Relaxed structures: PbO2

The amount of Mg in PbO2 was varied, by putting it in place of one Pb atom in cells of 24 and 12 atoms. In each cell the atoms and the lattice relaxed.

Mg substituting for Pb in PbO2 (Pbcn), 12.5% Mg, spin-polarized, relaxed in r2SCAN (VASP):
24
Lattice="-4.9299 0 -5.5642 4.8204 0 -5.4621 4.8752 -6.0645 0.0511" pbc="T T T"
Pb 2.342 -4.15 -9.622
Pb -0.104 -0.964 -9.574
O 3.48 -2.374 -8.717
O 3.774 -5.342 -8.63
O 1.24 -3.65 -7.814
O 0.91 -0.66 -7.614
Pb 2.434 -2.021 -6.856
Mg 4.807 -5.009 -6.84
O -1.047 -0.66 -6.169
O -1.377 -3.65 -5.968
O 3.545 -3.698 -5.933
O 3.662 -0.591 -5.84
O 1.203 -5.522 -5.133
O 5.839 -5.342 -5.051
O 1.241 -2.436 -5.081
O 6.134 -2.374 -4.963
Pb -0.033 -0.964 -4.208
Pb 2.397 -4.047 -4.109
O 3.59 -5.522 -3.085
O 3.552 -2.436 -3.138
O 1.131 -0.591 -2.379
O 1.248 -3.698 -2.285
Pb 2.359 -2.021 -1.363
Pb 4.861 -5.053 -1.327

Mg substituting for Pb in PbO2 (Pbcn), 12.5% Mg, spin-polarized, relaxed in PBEsol (VASP):
24
Lattice="-4.9196 0 -5.5571 4.8257 0 -5.4687 4.8726 -6.0637 0.0442" pbc="T T T"
Pb 2.354 -4.159 -9.625
Pb -0.068 -0.975 -9.568
O 3.491 -2.401 -8.712
O 3.792 -5.349 -8.628
O 1.228 -3.638 -7.834
O 0.959 -0.633 -7.632
Pb 2.44 -2.025 -6.851
Mg 4.814 -4.987 -6.847
O -1.077 -0.633 -6.15
O 3.547 -3.68 -5.924
O -1.346 -3.638 -5.948
O 3.658 -0.575 -5.824
O 1.225 -5.541 -5.141
O 5.836 -5.349 -5.066
O 1.223 -2.444 -5.093
O 6.137 -2.401 -4.982
Pb -0.049 -0.975 -4.214
Pb 2.401 -4.038 -4.113
O 3.578 -5.541 -3.084
O 3.58 -2.444 -3.132
O 1.144 -0.575 -2.401
O 1.255 -3.68 -2.302
Pb 2.362 -2.025 -1.374
Pb 4.861 -5.058 -1.334

Mg substituting for Pb in PbO2 (Pbcn), 25% Mg, relaxed in r2SCAN (VASP):
12
Lattice="-4.6684 0 -0.0087 -0.0103 0 -5.5195 0 -6.1595 0" pbc="T T T"
O -3.597 -5.5 -5.166
O -3.485 -2.446 -5.076
Pb -2.342 -4.122 -4.144
Pb -0.008 -0.931 -4.14
O -1.199 -2.446 -3.212
O -1.086 -5.5 -3.121
O -3.446 -3.779 -2.285
O -3.574 -0.595 -2.294
Mg -0.003 -5.182 -1.38
Pb -2.337 -2.084 -1.384
O -1.227 -3.779 -0.483
O -1.1 -0.595 -0.474

Mg substituting for Pb in PbO2 (Pbcn), 25% Mg, relaxed in PBEsol (VASP):
12
Lattice="-4.6354 0 -0.0036 -0.0042 0 -5.5345 0 -6.1754 0" pbc="T T T"
O -3.55 -5.528 -5.187
O -3.475 -2.466 -5.098
Pb -2.321 -4.128 -4.153
Pb -0.003 -0.928 -4.151
O -1.166 -2.466 -3.207
O -1.091 -5.528 -3.119
O -3.431 -3.778 -2.3
O -3.535 -0.583 -2.301
Mg -0.001 -5.19 -1.384
Pb -2.319 -2.096 -1.385
O -1.206 -3.778 -0.471
O -1.103 -0.583 -0.469
